Relaxed structures: InGa5P6

In InGa5P6, one In atom in 4 was replaced by Si or Cd. All runs used one cell of 48 atoms, in which the atoms and the lattice relaxed.

InGa5P6 (R3), relaxed in r2SCAN:
{"group": "R3", "cell": {"a": 6.748, "c": 19.259}, "sites": [["Ga", "3a", 0, 0, 0.3355], ["Ga", "3a", 0, 0, 0.9983], ["Ga", "9b", 0.0048, 0.3372, 0.8334], ["In", "3a", 0, 0, 0.6661], ["P", "3a", 0, 0, 0.1222], ["P", "3a", 0, 0, 0.4599], ["P", "3a", 0, 0, 0.7968], ["P", "9b", 0.0204, 0.3363, 0.9563]]}

InGa5P6 (R3), relaxed in r2SCAN+D3(BJ)-ATM:
{"group": "R3", "cell": {"a": 6.723, "c": 19.192}, "sites": [["Ga", "3a", 0, 0, 0.0017], ["Ga", "3a", 0, 0, 0.6643], ["Ga", "9b", 0.0009, 0.3294, 0.8333], ["In", "3a", 0, 0, 0.3339], ["P", "3a", 0, 0, 0.2031], ["P", "3a", 0, 0, 0.54], ["P", "3a", 0, 0, 0.8778], ["P", "9b", 0.0031, 0.3539, 0.377]]}

Si substituting for In in InGa5P6 (R3), 1 in 4, relaxed in r2SCAN (doubtful: the k-mesh, or the interpolation on it, may be too coarse):
{"group": "R3", "cell": {"a": 13.483, "c": 19.048}, "sites": [["Ga", "3a", 0, 0, 0.0022], ["Ga", "3a", 0, 0, 0.6659], ["Ga", "9b", 0.0016, 0.334, 0.1669], ["Ga", "9b", 0.0022, 0.8329, 0.1699], ["Ga", "9b", 0.0023, 0.4995, 0.0003], ["Ga", "9b", 0.1653, 0.1642, 0.8338], ["Ga", "9b", 0.1654, 0.1642, 0.4989], ["Ga", "9b", 0.1662, 0.3357, 0.9983], ["In", "9b", 0.1652, 0.8316, 0.6675], ["P", "3a", 0, 0, 0.2131], ["P", "3a", 0, 0, 0.5411], ["P", "3a", 0, 0, 0.8775], ["P", "9b", 0.001, 0.5003, 0.5402], ["P", "9b", 0.0012, 0.5014, 0.202], ["P", "9b", 0.0085, 0.3408, 0.0432], ["P", "9b", 0.0121, 0.8424, 0.0455], ["P", "9b", 0.1616, 0.1607, 0.3724], ["P", "9b", 0.1675, 0.3355, 0.2092], ["P", "9b", 0.1682, 0.1572, 0.7101], ["Si", "3a", 0, 0, 0.3337]]}

Si substituting for In in InGa5P6 (R3), 1 in 4, relaxed in PBEsol (doubtful: the k-mesh, or the interpolation on it, may be too coarse):
{"group": "R3", "cell": {"a": 13.449, "c": 18.976}, "sites": [["Ga", "3a", 0, 0, 0.0022], ["Ga", "3a", 0, 0, 0.6657], ["Ga", "9b", 0.0015, 0.3338, 0.1671], ["Ga", "9b", 0.0022, 0.8329, 0.1701], ["Ga", "9b", 0.0024, 0.4995, 0.0004], ["Ga", "9b", 0.1651, 0.1642, 0.8339], ["Ga", "9b", 0.1655, 0.1642, 0.4989], ["Ga", "9b", 0.1663, 0.3357, 0.9982], ["In", "9b", 0.1651, 0.8315, 0.6674], ["P", "3a", 0, 0, 0.2129], ["P", "3a", 0, 0, 0.5409], ["P", "3a", 0, 0, 0.8775], ["P", "9b", 0.001, 0.5004, 0.5401], ["P", "9b", 0.0012, 0.5013, 0.2019], ["P", "9b", 0.0083, 0.3406, 0.0432], ["P", "9b", 0.0119, 0.8423, 0.0455], ["P", "9b", 0.1618, 0.1608, 0.3724], ["P", "9b", 0.1675, 0.3355, 0.2092], ["P", "9b", 0.1681, 0.1573, 0.7101], ["Si", "3a", 0, 0, 0.3337]]}

Si substituting for In in InGa5P6 (R3), 1 in 4, relaxed in r2SCAN+D3(BJ)-ATM (doubtful: the k-mesh, or the interpolation on it, may be too coarse):
{"group": "R3", "cell": {"a": 13.436, "c": 18.975}, "sites": [["Ga", "3a", 0, 0, 0.0021], ["Ga", "3a", 0, 0, 0.6658], ["Ga", "9b", 0.0016, 0.334, 0.167], ["Ga", "9b", 0.0022, 0.8329, 0.1699], ["Ga", "9b", 0.0024, 0.4995, 0.0004], ["Ga", "9b", 0.1652, 0.1642, 0.8339], ["Ga", "9b", 0.1655, 0.1642, 0.4989], ["Ga", "9b", 0.1662, 0.3358, 0.9983], ["In", "9b", 0.1652, 0.8316, 0.6675], ["P", "3a", 0, 0, 0.2131], ["P", "3a", 0, 0, 0.541], ["P", "3a", 0, 0, 0.8775], ["P", "9b", 0.0009, 0.5003, 0.5402], ["P", "9b", 0.0013, 0.5014, 0.2019], ["P", "9b", 0.0085, 0.3409, 0.0432], ["P", "9b", 0.0122, 0.8424, 0.0455], ["P", "9b", 0.1616, 0.1606, 0.3724], ["P", "9b", 0.1675, 0.3354, 0.2092], ["P", "9b", 0.1682, 0.1572, 0.7102], ["Si", "3a", 0, 0, 0.3337]]}

Si substituting for In in InGa5P6 (R3), 1 in 4, relaxed in HSE06:
{"group": "R3", "cell": {"a": 13.477, "c": 19.195}, "sites": [["Ga", "3a", 0, 0, 0.002], ["Ga", "3a", 0, 0, 0.6659], ["Ga", "9b", 0.0015, 0.3337, 0.1665], ["Ga", "9b", 0.0018, 0.8331, 0.1696], ["Ga", "9b", 0.0029, 0.4998, 0.9999], ["Ga", "9b", 0.1653, 0.1642, 0.8335], ["Ga", "9b", 0.1653, 0.1638, 0.4985], ["Ga", "9b", 0.1665, 0.3358, 0.9982], ["In", "9b", 0.1651, 0.8315, 0.6669], ["P", "3a", 0, 0, 0.2139], ["P", "3a", 0, 0, 0.5416], ["P", "3a", 0, 0, 0.8777], ["P", "9b", 0.0011, 0.5004, 0.5409], ["P", "9b", 0.0013, 0.5014, 0.2025], ["P", "9b", 0.0081, 0.3404, 0.0434], ["P", "9b", 0.0116, 0.8418, 0.0457], ["P", "9b", 0.161, 0.1602, 0.3726], ["P", "9b", 0.1674, 0.3351, 0.2095], ["P", "9b", 0.1686, 0.1579, 0.7102], ["Si", "3a", 0, 0, 0.3333]]}

Cd substituting for In in InGa5P6 (R3), 1 in 4, relaxed in r2SCAN:
{"group": "R3", "cell": {"a": 13.485, "c": 19.254}, "sites": [["Cd", "3a", 0, 0, 0.3339], ["Ga", "3a", 0, 0, 0.0015], ["Ga", "3a", 0, 0, 0.6638], ["Ga", "9b", 0.0013, 0.5016, 0.002], ["Ga", "9b", 0.0025, 0.3336, 0.1669], ["Ga", "9b", 0.0025, 0.8357, 0.1665], ["Ga", "9b", 0.1649, 0.1646, 0.8333], ["Ga", "9b", 0.1657, 0.6689, 0.1658], ["Ga", "9b", 0.1664, 0.8317, 0.998], ["In", "9b", 0.1665, 0.3334, 0.6674], ["P", "3a", 0, 0, 0.2038], ["P", "3a", 0, 0, 0.5398], ["P", "3a", 0, 0, 0.8775], ["P", "9b", 0, 0.4999, 0.2034], ["P", "9b", 0.0005, 0.5005, 0.8779], ["P", "9b", 0.0103, 0.8422, 0.0434], ["P", "9b", 0.0106, 0.3425, 0.0438], ["P", "9b", 0.1582, 0.6681, 0.0439], ["P", "9b", 0.1649, 0.1562, 0.7103], ["P", "9b", 0.1667, 0.8329, 0.8735]]}

Cd substituting for In in InGa5P6 (R3), 1 in 4, relaxed in PBEsol:
{"group": "R3", "cell": {"a": 13.442, "c": 19.188}, "sites": [["Cd", "3a", 0, 0, 0.3338], ["Ga", "3a", 0, 0, 0.0016], ["Ga", "3a", 0, 0, 0.6636], ["Ga", "9b", 0.0014, 0.5017, 0.0022], ["Ga", "9b", 0.0025, 0.3335, 0.1669], ["Ga", "9b", 0.0025, 0.8356, 0.1665], ["Ga", "9b", 0.1648, 0.1647, 0.8334], ["Ga", "9b", 0.1659, 0.669, 0.1658], ["Ga", "9b", 0.1664, 0.8316, 0.9978], ["In", "9b", 0.1665, 0.3334, 0.6674], ["P", "3a", 0, 0, 0.2042], ["P", "3a", 0, 0, 0.5397], ["P", "3a", 0, 0, 0.8777], ["P", "9b", 0.0001, 0.5, 0.2033], ["P", "9b", 0.0005, 0.5005, 0.8781], ["P", "9b", 0.0102, 0.842, 0.0434], ["P", "9b", 0.0106, 0.3423, 0.0437], ["P", "9b", 0.1592, 0.6682, 0.0437], ["P", "9b", 0.1649, 0.1563, 0.7103], ["P", "9b", 0.1667, 0.8328, 0.8734]]}

Cd substituting for In in InGa5P6 (R3), 1 in 4, relaxed in r2SCAN+D3(BJ)-ATM:
{"group": "R3", "cell": {"a": 13.436, "c": 19.188}, "sites": [["Cd", "3a", 0, 0, 0.3339], ["Ga", "3a", 0, 0, 0.0015], ["Ga", "3a", 0, 0, 0.6637], ["Ga", "9b", 0.0013, 0.5016, 0.002], ["Ga", "9b", 0.0025, 0.3336, 0.1669], ["Ga", "9b", 0.0025, 0.8356, 0.1665], ["Ga", "9b", 0.1649, 0.1646, 0.8333], ["Ga", "9b", 0.1658, 0.6689, 0.1658], ["Ga", "9b", 0.1664, 0.8317, 0.9979], ["In", "9b", 0.1665, 0.3334, 0.6674], ["P", "3a", 0, 0, 0.2038], ["P", "3a", 0, 0, 0.5398], ["P", "3a", 0, 0, 0.8776], ["P", "9b", 0, 0.4999, 0.2033], ["P", "9b", 0.0004, 0.5005, 0.878], ["P", "9b", 0.0104, 0.8422, 0.0434], ["P", "9b", 0.0107, 0.3425, 0.0438], ["P", "9b", 0.1583, 0.6682, 0.0439], ["P", "9b", 0.1649, 0.1561, 0.7103], ["P", "9b", 0.1667, 0.8329, 0.8734]]}

Cd substituting for In in InGa5P6 (R3), 1 in 4, relaxed in HSE06:
{"group": "R3", "cell": {"a": 13.513, "c": 19.297}, "sites": [["Cd", "3a", 0, 0, 0.3338], ["Ga", "3a", 0, 0, 0.0014], ["Ga", "3a", 0, 0, 0.6637], ["Ga", "9b", 0.0013, 0.5016, 0.002], ["Ga", "9b", 0.0024, 0.3335, 0.1668], ["Ga", "9b", 0.0025, 0.8358, 0.1664], ["Ga", "9b", 0.165, 0.1647, 0.8333], ["Ga", "9b", 0.1657, 0.669, 0.1658], ["Ga", "9b", 0.1663, 0.8316, 0.998], ["In", "9b", 0.1664, 0.3333, 0.6673], ["P", "3a", 0, 0, 0.2038], ["P", "3a", 0, 0, 0.5398], ["P", "3a", 0, 0, 0.8775], ["P", "9b", 0, 0.4999, 0.2036], ["P", "9b", 0.0006, 0.5005, 0.878], ["P", "9b", 0.0098, 0.8417, 0.0433], ["P", "9b", 0.0102, 0.342, 0.0438], ["P", "9b", 0.1583, 0.6682, 0.044], ["P", "9b", 0.1649, 0.1566, 0.7103], ["P", "9b", 0.1667, 0.8328, 0.8735]]}
